Relaxed structures: SnGe14C

One point defect at a time was put into SnGe14C: Ge vacancy (site 11 of 14); Ge vacancy (site 13 of 14); C interstitial. The perfect cell has 48 atoms. Its lattice was held, and the atoms relaxed.

A neutral Ge vacancy (site 11 of 14) in SnGe14C (P3m1), 48-atom cell, relaxed in r2SCAN:
{"group": "P31m", "cell": {"a": 6.869, "c": 26.079}, "sites": [["C", "3c", 0, 0.3398, 0.9504], ["Ge", "1a", 0, 0, 0.0589], ["Ge", "1a", 0, 0, 0.5958], ["Ge", "2b", "1/3", "2/3", 0.0603], ["Ge", "2b", "1/3", "2/3", 0.5833], ["Ge", "2b", "1/3", "2/3", 0.6776], ["Ge", "3c", 0, 0.2904, 0.7043], ["Ge", "3c", 0, 0.3246, 0.5536], ["Ge", "3c", 0, 0.3308, 0.7993], ["Ge", "3c", 0, 0.3312, 0.4591], ["Ge", "3c", 0, 0.3324, 0.2049], ["Ge", "3c", 0, 0.3329, 0.2983], ["Ge", "3c", 0, 0.3349, 0.0265], ["Ge", "3c", 0, 0.659, 0.9279], ["Ge", "3c", 0, 0.666, 0.4264], ["Ge", "3c", 0, 0.6662, 0.3312], ["Ge", "3c", 0, 0.6669, 0.8322], ["Sn", "1a", 0, 0, 0.1605], ["Sn", "2b", "1/3", "2/3", 0.1614]]}

A neutral Ge vacancy (site 11 of 14) in SnGe14C (P3m1), 48-atom cell, relaxed in PBEsol:
{"group": "P31m", "cell": {"a": 6.856, "c": 26.081}, "sites": [["C", "3c", 0, 0.6609, 0.0508], ["Ge", "1a", 0, 0, 0.3983], ["Ge", "1a", 0, 0, 0.9419], ["Ge", "2b", "1/3", "2/3", 0.321], ["Ge", "2b", "1/3", "2/3", 0.4155], ["Ge", "2b", "1/3", "2/3", 0.9404], ["Ge", "3c", 0, 0.3332, 0.1688], ["Ge", "3c", 0, 0.334, 0.6681], ["Ge", "3c", 0, 0.3345, 0.5728], ["Ge", "3c", 0, 0.3406, 0.0727], ["Ge", "3c", 0, 0.6651, 0.9747], ["Ge", "3c", 0, 0.6673, 0.7013], ["Ge", "3c", 0, 0.6679, 0.795], ["Ge", "3c", 0, 0.6694, 0.5395], ["Ge", "3c", 0, 0.6695, 0.2022], ["Ge", "3c", 0, 0.6795, 0.4449], ["Ge", "3c", 0, 0.7239, 0.2975], ["Sn", "1a", 0, 0, 0.8404], ["Sn", "2b", "1/3", "2/3", 0.8392]]}

A neutral Ge vacancy (site 13 of 14) in SnGe14C (P3m1), 48-atom cell, relaxed in r2SCAN:
47
Lattice="-5.9486 -3.4344 0 -5.9486 3.4344 0 0 0 -26.079" pbc="T T T"
Ge -4.16 0.112 -25.555
Ge -7.924 -0.1 -25.541
Ge -11.807 0.044 -25.541
Ge -2.004 -1.133 -25.165
Ge -5.973 -1.162 -24.515
Ge -9.911 -1.115 -24.515
Sn -2.035 -1.114 -22.213
Sn -6.012 -1.038 -21.857
Sn -4.09 2.291 -21.857
Ge -3.912 -0.031 -20.79
Ge -0.162 0.044 -20.825
Ge -8.051 0.119 -20.825
Ge -8 0.048 -18.37
Ge -0.075 0.035 -18.37
Ge -4.008 0.024 -18.346
Ge -4.031 -2.264 -17.496
Ge -7.986 -2.246 -17.496
Ge -6.005 1.178 -17.52
Ge -7.966 -2.264 -15.008
Ge -4.005 -2.273 -15.008
Ge -5.981 1.164 -15.024
Ge -7.962 0.023 -14.159
Ge -3.999 0.019 -14.163
Ge -0.035 0.015 -14.159
Ge -7.942 0.011 -11.695
Ge -3.979 0.008 -11.698
Ge -0.015 0.004 -11.695
Ge -9.923 -1.138 -10.844
Ge -5.958 -1.141 -10.844
Ge -1.997 -1.137 -10.835
Ge -9.9 -1.15 -8.356
Ge -5.937 -1.154 -8.356
Ge -7.925 2.286 -8.343
Ge -7.911 -0.008 -7.488
Ge -3.963 -0.001 -7.482
Ge -5.931 3.42 -7.488
Ge -7.799 0.024 -5.019
Ge -4.033 0.039 -5.007
Ge -5.903 3.308 -5.019
Ge -9.86 1.13 -4.301
Ge -1.943 1.105 -4.301
Ge -5.93 1.134 -3.827
Ge -7.775 -2.315 -1.816
Ge -9.814 1.022 -1.816
C -5.806 -2.663 -1.218
C -8.528 -0.509 -1.218
C -3.043 -0.533 -0.933

A neutral Ge vacancy (site 13 of 14) in SnGe14C (P3m1), 48-atom cell, relaxed in PBEsol:
47
Lattice="-5.9378 -3.4282 0 -5.9378 3.4282 0 0 0 -26.0805" pbc="T T T"
Ge -7.906 -0.088 -25.577
Ge -11.794 0.034 -25.577
Ge -4.191 0.134 -25.61
Ge -2.043 -1.106 -25.296
Ge -5.965 -1.166 -24.531
Ge -9.89 -1.108 -24.531
Sn -7.889 2.269 -22.337
Sn -5.971 -1.014 -21.849
Sn -4.086 2.25 -21.849
Ge -3.79 -0.097 -20.789
Ge -0.181 0.041 -20.805
Ge -8.043 0.136 -20.805
Ge -5.998 -3.392 -18.357
Ge -7.978 0.034 -18.357
Ge -3.986 0.016 -18.348
Ge -7.962 -2.251 -17.475
Ge -4.011 -2.263 -17.475
Ge -5.982 1.168 -17.519
Ge -7.944 -2.264 -14.992
Ge -3.99 -2.273 -14.992
Ge -5.96 1.155 -15.024
Ge -7.937 0.022 -14.145
Ge -3.986 0.016 -14.146
Ge -0.029 0.007 -14.145
Ge -7.922 0.012 -11.686
Ge -3.971 0.007 -11.687
Ge -0.013 -0.001 -11.686
Ge -9.9 -1.136 -10.829
Ge -5.946 -1.143 -10.829
Ge -1.993 -1.134 -10.817
Ge -5.93 -1.152 -8.347
Ge -9.884 -1.144 -8.347
Ge -1.981 -1.142 -8.333
Ge -7.899 -0.003 -7.469
Ge -3.964 0.003 -7.462
Ge -5.926 3.414 -7.469
Ge -7.763 0.047 -5.008
Ge -4.066 0.062 -4.995
Ge -5.902 3.272 -5.008
Ge -9.852 1.132 -4.315
Ge -1.948 1.11 -4.315
Ge -5.928 1.137 -3.714
Ge -7.802 -2.315 -1.829
Ge -9.813 1.058 -1.829
C -5.822 -2.6 -1.227
C -8.576 -0.514 -1.227
C -3.047 -0.526 -0.996

A neutral C interstitial in SnGe14C (P3m1), 48-atom cell, relaxed in r2SCAN:
49
Lattice="-5.9486 -3.4344 0 -5.9486 3.4344 0 0 0 -26.079" pbc="T T T"
Ge -7.983 0.04 -25.393
Ge -4.026 0.025 -25.393
Ge -5.919 3.417 -25.246
Ge -6 -1.103 -24.539
Ge -2.045 -1.121 -24.539
Ge -3.943 2.277 -24.439
Sn -5.948 -1.164 -21.881
Sn -1.966 -1.136 -21.881
Sn -3.937 2.273 -21.814
Ge -7.904 0.012 -20.777
Ge -3.963 -0.029 -20.777
Ge -5.937 3.428 -20.772
Ge -7.932 0.009 -18.344
Ge -3.974 -0.004 -18.344
Ge -0.007 0.004 -18.338
Ge -3.97 -2.288 -17.499
Ge -5.952 1.148 -17.499
Ge -1.994 1.151 -17.507
Ge -3.979 -2.28 -15.023
Ge -5.964 1.151 -15.023
Ge -2.003 1.156 -15.029
Ge -7.948 0.009 -14.177
Ge -3.982 0.01 -14.177
Ge -0.019 0.011 -14.197
Ge -7.958 0.014 -11.722
Ge -3.991 0.016 -11.722
Ge -0.028 0.016 -11.75
Ge -5.976 -1.14 -10.89
Ge -2.001 -1.124 -10.89
Ge -4.005 2.312 -10.891
Ge -5.987 -1.14 -8.413
Ge -2.006 -1.114 -8.413
Ge -4.025 2.324 -8.414
Ge -7.973 0.021 -7.611
Ge -4.004 0.025 -7.611
Ge -0.045 0.026 -7.499
Ge -7.978 -0.008 -5.174
Ge -3.982 0.045 -5.174
Ge -0.08 0.046 -5.003
Ge -3.966 -2.236 -4.327
Ge -5.995 1.118 -4.327
Ge -2.09 1.207 -4.181
Ge -3.607 -1.989 -1.89
Ge -6.03 0.684 -1.89
Ge -2.288 1.321 -1.655
C -4.133 -0.017 -1.301
C -10.987 0.201 -1.253
C -8 0.153 -1.301
C -5.667 2.546 -1.253

A neutral C interstitial in SnGe14C (P3m1), 48-atom cell, relaxed in PBEsol:
49
Lattice="-5.9378 -3.4282 0 -5.9378 3.4282 0 0 0 -26.0805" pbc="T T T"
Ge -7.985 0.047 -25.406
Ge -4.033 0.036 -25.406
Ge -5.926 3.422 -25.282
Ge -6.006 -1.093 -24.556
Ge -2.056 -1.108 -24.556
Ge -3.956 2.284 -24.453
Sn -5.94 -1.167 -21.907
Sn -1.96 -1.128 -21.907
Sn -3.928 2.268 -21.833
Ge -7.887 0.016 -20.784
Ge -3.958 -0.035 -20.784
Ge -5.924 3.42 -20.772
Ge -7.916 0.009 -18.351
Ge -3.966 -0.005 -18.351
Ge -0.007 0.004 -18.339
Ge -3.961 -2.284 -17.498
Ge -5.94 1.144 -17.498
Ge -1.991 1.15 -17.509
Ge -3.968 -2.277 -15.023
Ge -5.95 1.146 -15.023
Ge -1.999 1.154 -15.03
Ge -7.931 0.008 -14.171
Ge -3.972 0.008 -14.171
Ge -0.017 0.01 -14.197
Ge -0.024 0.014 -11.751
Ge -7.939 0.011 -11.717
Ge -3.979 0.013 -11.717
Ge -5.959 -1.142 -10.882
Ge -1.991 -1.124 -10.882
Ge -3.995 2.306 -10.885
Ge -5.969 -1.145 -8.406
Ge -1.993 -1.115 -8.406
Ge -4.014 2.318 -8.408
Ge -7.952 0.015 -7.604
Ge -3.989 0.023 -7.604
Ge -0.038 0.022 -7.481
Ge -7.959 -0.02 -5.167
Ge -3.963 0.046 -5.167
Ge -0.079 0.046 -4.991
Ge -3.954 -2.234 -4.325
Ge -5.98 1.113 -4.325
Ge -2.078 1.199 -4.147
Ge -3.598 -1.98 -1.889
Ge -6.022 0.678 -1.889
Ge -2.293 1.324 -1.619
C -4.125 -0.01 -1.31
C -7.992 0.149 -1.31
C -10.97 0.21 -1.255
C -5.667 2.539 -1.255
